Relaxed structures: Mn2FeCo

In Mn2FeCo, every Mn atom was replaced by Ni or Pd. Each began in the structure of Mn2FeCo, and the atoms and the lattice relaxed within its symmetry.

Ni2FeCo (Pmm2), spin-polarized, relaxed in PBE (VASP):
{"group": "Pmm2", "cell": {"a": 2.501, "b": 4.056, "c": 4.37}, "sites": [["Co", "1d", 0.5, 0.5, 0.1618], ["Fe", "1a", 0, 0, 0.3371], ["Ni", "1b", 0, 0.5, 0.6681], ["Ni", "1c", 0.5, 0, 0.833]]}

Pd2FeCo (Pmm2), held on the lattice of Mn2FeCo, spin-polarized, relaxed in PBE (VASP):
{"group": "Pmm2", "cell": {"a": 2.467, "b": 3.921, "c": 4.301}, "sites": [["Co", "1d", 0.5, 0.5, 0.1664], ["Fe", "1a", 0, 0, 0.3336], ["Pd", "1b", 0, 0.5, 0.6503], ["Pd", "1c", 0.5, 0, 0.8498]]}
